Crystal record: Pb2Sn2ZnS5 (R3m)

The starting structure is that of PbS (Fm-3m), with 1/5 of the Pb replaced by Zn and 2/5 of the Pb replaced by Sn in one ordered arrangement.

We optimised the atoms and lattice with plane-wave PBEsol in VASP, keeping the symmetry. For comparison we relaxed it with the machine-learned potential MACE-MPA-0 and r2SCAN (VASP).

Computing times, on virtual CPUs of a shared Intel Xeon server
Method | k-points | One run
PBEsol (VASP) | 9×9×9 | 3.1 min on 4 CPUs
r2SCAN (VASP) | 9×9×9 | 3.3 min on 16 CPUs
MACE-MPA-0 | n/a | under 1 s on 1 CPU
One run is the wall time to compute the 10-atom cell from scratch, at fixed geometry with those k-points, plus any analysis of its bands, orbitals and charges, which differs between methods.

A machine-learned potential finds that this structure, once disturbed, distorts and gains at least 51 meV per atom. Spin-orbit coupling is left out of the properties listed below, though the crystal holds Pb. The formation energy's elemental references include the S8 molecule. The density of states is a broadened average over interpolated bands, and can be 20% or more from the value at the Fermi level itself. A review of the runs doubts the volume per atom and band gap from r2SCAN (VASP) and MACE-MPA-0, as this method may have relaxed the cell to another structure than the given one.

Band gap (eV): PBEsol gives 0.00, r2SCAN gives 0.34
Formation energy (eV/atom): PBEsol gives −0.471, MACE-MPA-0 gives −0.439
Volume per atom (Å³): PBEsol gives 22.77, MACE-MPA-0 gives 25.44, r2SCAN gives 24.89
Density of states at E_F (states/eV per atom): PBEsol gives 0.04

It has no band gap in PBEsol.

At 0 K, MACE-MPA-0 finds it unstable, with imaginary vibration at the zone centre (down to 28i cm⁻¹).

The crystal is trigonal, R3m (No. 160, hexagonal axes), with a = 3.997 Å, c = 49.374 Å. Its sites are S 3a (0, 0, 0.2986), 3a (0, 0, 0.8974), 3a (0, 0, 0.4906), 3a (0, 0, 0.1059), 3a (0, 0, 0.7048); Zn 3a (0, 0, 0.8001); Sn 3a (0, 0, 0.5988), 3a (0, 0, 0.4060); Pb 3a (0, 0, 0.0026), 3a (0, 0, 0.1953).